Relaxed structures: LiInO2

Films of LiInO2 with (100) faces were cut to different thicknesses. Each has the bulk's composition, and bare surfaces. The in-plane lattice was held at the bulk's, and all atoms relaxed.

The (100) surface of LiInO2 (I41/amd), 4.3 Å film, relaxed in PBEsol:
16
Lattice="4.3341 0 0 0 9.2838 0 0 0 15.1696" pbc="T T F"
O 2.167 7.215 6.408
O 0 9.031 6.408
In 2.167 0.086 6.508
O 2.167 2.21 6.499
Li 0 2.632 6.541
Li 2.167 4.331 6.541
O 0 4.753 6.499
In 0 6.877 6.508
Li 2.167 7.274 8.628
Li 0 8.972 8.628
O 2.167 0.111 8.671
In 2.167 2.235 8.662
In 0 4.728 8.662
O 0 6.852 8.671
O 0 2.574 8.761
O 2.167 4.389 8.761

The (100) surface of LiInO2 (I41/amd), 6.5 Å film, relaxed in PBEsol:
24
Lattice="4.3341 0 0 0 9.2838 0 0 0 17.3391" pbc="T T F"
O 2.167 7.213 6.392
O 0 9.034 6.392
In 2.167 0.068 6.492
O 2.167 2.166 6.507
O 0 4.797 6.507
In 0 6.895 6.492
Li 0 2.558 6.578
Li 2.167 4.405 6.578
O 2.167 0.04 8.67
In 2.167 2.272 8.67
O 0 2.493 8.67
O 2.167 4.47 8.67
In 0 4.691 8.67
O 0 6.923 8.67
Li 2.167 7.18 8.67
Li 0 9.067 8.67
In 2.167 0.068 10.847
O 2.167 2.166 10.832
Li 0 2.558 10.761
Li 2.167 4.405 10.761
O 0 4.797 10.832
In 0 6.895 10.847
O 2.167 7.213 10.947
O 0 9.034 10.947

The (100) surface of LiInO2 (I41/amd), 8.7 Å film, relaxed in PBEsol:
32
Lattice="4.3341 0 0 0 9.2838 0 0 0 19.5087" pbc="T T F"
O 2.167 7.21 6.402
O 0 9.037 6.402
In 2.167 0.062 6.505
O 2.167 2.166 6.487
Li 0 2.539 6.545
Li 2.167 4.424 6.545
O 0 4.797 6.487
In 0 6.9 6.505
In 2.167 2.29 8.647
In 0 4.673 8.647
O 2.167 0.09 8.68
O 0 2.486 8.659
O 2.167 4.477 8.659
O 0 6.873 8.68
Li 2.167 7.108 8.718
Li 0 9.139 8.718
O 2.167 2.231 10.829
Li 0 2.466 10.79
Li 2.167 4.497 10.79
O 0 4.732 10.829
O 2.167 7.128 10.849
O 0 9.119 10.849
In 2.167 0.031 10.862
In 0 6.932 10.862
O 2.167 0.155 13.022
In 2.167 2.259 13.003
In 0 4.704 13.003
O 0 6.808 13.022
Li 2.167 7.181 12.964
Li 0 9.066 12.964
O 0 2.568 13.107
O 2.167 4.395 13.107

The (100) surface of LiInO2 (I41/amd), 10.8 Å film, relaxed in PBEsol:
40
Lattice="4.3341 0 0 0 9.2838 0 0 0 21.6782" pbc="T T F"
O 2.167 7.211 6.394
O 0 9.035 6.394
In 2.167 0.069 6.496
O 2.167 2.175 6.501
O 0 4.788 6.501
In 0 6.893 6.496
Li 0 2.557 6.558
Li 2.167 4.406 6.558
O 2.167 0.082 8.663
In 2.167 2.294 8.667
O 0 2.483 8.676
O 2.167 4.48 8.676
In 0 4.669 8.667
O 0 6.881 8.663
Li 2.167 7.101 8.677
Li 0 9.145 8.677
In 2.167 0.002 10.839
O 2.167 2.157 10.839
Li 0 2.324 10.839
Li 2.167 4.639 10.839
O 0 4.806 10.839
In 0 6.961 10.839
O 2.167 7.114 10.839
O 0 9.133 10.839
O 2.167 0.082 13.015
In 2.167 2.294 13.011
O 0 2.483 13.003
O 2.167 4.48 13.003
In 0 4.669 13.011
O 0 6.881 13.015
Li 2.167 7.101 13.001
Li 0 9.145 13.001
Li 0 2.557 15.12
Li 2.167 4.406 15.12
In 2.167 0.069 15.182
O 2.167 2.175 15.177
O 0 4.788 15.177
In 0 6.893 15.182
O 2.167 7.211 15.284
O 0 9.035 15.284
